Relaxed structures: TiPt2Al5

A uniaxial stress strained TiPt2Al5 along [100]. Positive strain is tensile. Indices refer to the conventional cell of the ordered crystal (I4/mmm). The atoms and the rest of the lattice relaxed, so that the only stress is the imposed one.

TiPt2Al5 (I4/mmm), -2.4% uniaxial strain along [100], relaxed in r2SCAN:
{"group": "Immm", "cell": {"a": 3.938, "b": 4.054, "c": 14.987}, "sites": [["Al", "2c", 0, 0, 0.5], ["Al", "4j", 0, 0.5, 0.1335], ["Al", "4j", 0, 0.5, 0.3682], ["Pt", "4i", 0, 0, 0.2361], ["Ti", "2a", 0, 0, 0]]}

TiPt2Al5 (I4/mmm), -2.4% uniaxial strain along [100], relaxed in PBEsol:
{"group": "Immm", "cell": {"a": 3.926, "b": 4.042, "c": 14.975}, "sites": [["Al", "2c", 0, 0, 0.5], ["Al", "4j", 0, 0.5, 0.1334], ["Al", "4j", 0, 0.5, 0.3683], ["Pt", "4i", 0, 0, 0.2374], ["Ti", "2a", 0, 0, 0]]}

TiPt2Al5 (I4/mmm), -2.4% uniaxial strain along [100], relaxed in HSE06:
{"group": "Immm", "cell": {"a": 3.941, "b": 4.06, "c": 14.959}, "sites": [["Al", "2c", 0, 0, 0.5], ["Al", "4j", 0, 0.5, 0.1338], ["Al", "4j", 0, 0.5, 0.3682], ["Pt", "4i", 0, 0, 0.2346], ["Ti", "2a", 0, 0, 0]]}

TiPt2Al5 (I4/mmm), -1.2% uniaxial strain along [100], relaxed in r2SCAN:
{"group": "Immm", "cell": {"a": 3.986, "b": 4.044, "c": 14.926}, "sites": [["Al", "2c", 0, 0, 0.5], ["Al", "4j", 0, 0.5, 0.1334], ["Al", "4j", 0, 0.5, 0.3675], ["Pt", "4i", 0, 0, 0.2356], ["Ti", "2a", 0, 0, 0]]}

TiPt2Al5 (I4/mmm), -1.2% uniaxial strain along [100], relaxed in PBEsol:
{"group": "Immm", "cell": {"a": 3.974, "b": 4.031, "c": 14.912}, "sites": [["Al", "2c", 0, 0, 0.5], ["Al", "4j", 0, 0.5, 0.1332], ["Al", "4j", 0, 0.5, 0.3676], ["Pt", "4i", 0, 0, 0.237], ["Ti", "2a", 0, 0, 0]]}

TiPt2Al5 (I4/mmm), -1.2% uniaxial strain along [100], relaxed in HSE06:
{"group": "Immm", "cell": {"a": 3.989, "b": 4.049, "c": 14.901}, "sites": [["Al", "2c", 0, 0, 0.5], ["Al", "4j", 0, 0.5, 0.1337], ["Al", "4j", 0, 0.5, 0.3674], ["Pt", "4i", 0, 0, 0.2342], ["Ti", "2a", 0, 0, 0]]}

TiPt2Al5 (I4/mmm), +1.2% uniaxial strain along [100], relaxed in r2SCAN:
{"group": "Immm", "cell": {"a": 4.029, "b": 4.083, "c": 14.803}, "sites": [["Al", "2c", 0, 0, 0.5], ["Al", "4j", 0, 0.5, 0.1341], ["Al", "4j", 0, 0.5, 0.3668], ["Pt", "4i", 0, 0, 0.2347], ["Ti", "2a", 0, 0, 0]]}

TiPt2Al5 (I4/mmm), +1.2% uniaxial strain along [100], relaxed in PBEsol:
{"group": "Immm", "cell": {"a": 4.016, "b": 4.071, "c": 14.789}, "sites": [["Al", "2c", 0, 0, 0.5], ["Al", "4j", 0, 0.5, 0.1339], ["Al", "4j", 0, 0.5, 0.367], ["Pt", "4i", 0, 0, 0.236], ["Ti", "2a", 0, 0, 0]]}

TiPt2Al5 (I4/mmm), +1.2% uniaxial strain along [100], relaxed in HSE06:
{"group": "Immm", "cell": {"a": 4.028, "b": 4.086, "c": 14.796}, "sites": [["Al", "2c", 0, 0, 0.5], ["Al", "4j", 0, 0.5, 0.1344], ["Al", "4j", 0, 0.5, 0.3667], ["Pt", "4i", 0, 0, 0.2336], ["Ti", "2a", 0, 0, 0]]}

TiPt2Al5 (I4/mmm), +2.4% uniaxial strain along [100], relaxed in r2SCAN:
{"group": "Immm", "cell": {"a": 4.024, "b": 4.132, "c": 14.743}, "sites": [["Al", "2c", 0, 0, 0.5], ["Al", "4j", 0, 0.5, 0.1349], ["Al", "4j", 0, 0.5, 0.3669], ["Pt", "4i", 0, 0, 0.2343], ["Ti", "2a", 0, 0, 0]]}

TiPt2Al5 (I4/mmm), +2.4% uniaxial strain along [100], relaxed in PBEsol:
{"group": "Immm", "cell": {"a": 4.011, "b": 4.119, "c": 14.726}, "sites": [["Al", "2c", 0, 0, 0.5], ["Al", "4j", 0, 0.5, 0.1347], ["Al", "4j", 0, 0.5, 0.3671], ["Pt", "4i", 0, 0, 0.2355], ["Ti", "2a", 0, 0, 0]]}

TiPt2Al5 (I4/mmm), +2.4% uniaxial strain along [100], relaxed in HSE06:
{"group": "Immm", "cell": {"a": 4.018, "b": 4.135, "c": 14.749}, "sites": [["Al", "2c", 0, 0, 0.5], ["Al", "4j", 0, 0.5, 0.1352], ["Al", "4j", 0, 0.5, 0.3669], ["Pt", "4i", 0, 0, 0.2332], ["Ti", "2a", 0, 0, 0]]}

TiPt2Al5 (I4/mmm), +2.4% uniaxial strain along [100], other dimensions held, relaxed in r2SCAN:
{"group": "Immm", "cell": {"a": 4.035, "b": 4.132, "c": 14.865}, "sites": [["Al", "2c", 0, 0, 0.5], ["Al", "4j", 0, 0.5, 0.135], ["Al", "4j", 0, 0.5, 0.3667], ["Pt", "4i", 0, 0, 0.2338], ["Ti", "2a", 0, 0, 0]]}

TiPt2Al5 (I4/mmm), +2.4% uniaxial strain along [100], other dimensions held, relaxed in PBEsol:
{"group": "Immm", "cell": {"a": 4.022, "b": 4.119, "c": 14.852}, "sites": [["Al", "2c", 0, 0, 0.5], ["Al", "4j", 0, 0.5, 0.1348], ["Al", "4j", 0, 0.5, 0.3668], ["Pt", "4i", 0, 0, 0.2351], ["Ti", "2a", 0, 0, 0]]}

TiPt2Al5 (I4/mmm), +2.4% uniaxial strain along [100], other dimensions held, relaxed in HSE06:
{"group": "Immm", "cell": {"a": 4.038, "b": 4.135, "c": 14.847}, "sites": [["Al", "2c", 0, 0, 0.5], ["Al", "4j", 0, 0.5, 0.1354], ["Al", "4j", 0, 0.5, 0.3665], ["Pt", "4i", 0, 0, 0.2327], ["Ti", "2a", 0, 0, 0]]}
